Crystal record: LiCuCo2O4 (C2/m)

LiCuCo2O4 was modelled from LiAgCo2O4 (C2/m; itself made from LiCoO2 by substitution) by replacing Ag by Cu.

How was it computed?
The geometry is from PBEsol (VASP, 520 eV cutoff) under symmetry constraints.

Computing times, on virtual CPUs of a shared server
Method | k-points | One run
PBEsol (VASP) | 14×14×8 | 3.1 min on 12 CPUs
One run is the wall time to compute the 8-atom cell from scratch, at fixed geometry with those k-points, plus any analysis of its bands, orbitals and charges, which differs between methods.

The cell's proportions changed by 71% as it relaxed. The properties listed below are for a state with no moment on Co. In PBEsol, the conduction edge lies off the points of symmetry and was only roughly located, which at times puts the electron mass 10% or more off.

Where are the atoms?
The crystal is monoclinic (C2/m). Its primitive cell in JSON:
{"lattice_angstrom": [[6.6791, -1.4204, -1.0893], [6.6791, 1.4204, -1.0893], [-2.168, 0.0, 4.4428]], "species": ["Li", "O", "O", "O", "O", "Co", "Co", "Cu"], "fractional": [[0.0, 0.0, 0.0], [0.3366, 0.3366, 0.2209], [0.1638, 0.1638, 0.282], [0.8362, 0.8362, 0.718], [0.6634, 0.6634, 0.7791], [0.7494, 0.7494, 0.2529], [0.2506, 0.2506, 0.7471], [0.5, 0.5, 0.5]]}

Co has 6 O at 1.88 to 1.92 Å.

What does the calculation predict?
Property | PBEsol
Band gap (eV) | 0.57
Formation energy (eV/atom) | −1.156
Volume per atom (Å³) | 9.70
Harmonic-mean electron mass (m_e) | 0.657

In PBEsol the gap is nearly direct; the valence edge is mainly Co d; the conduction edge is mainly Co d. The machine-learned potential MACE-MPA-0 has no result, as it relaxes the parent to another structure.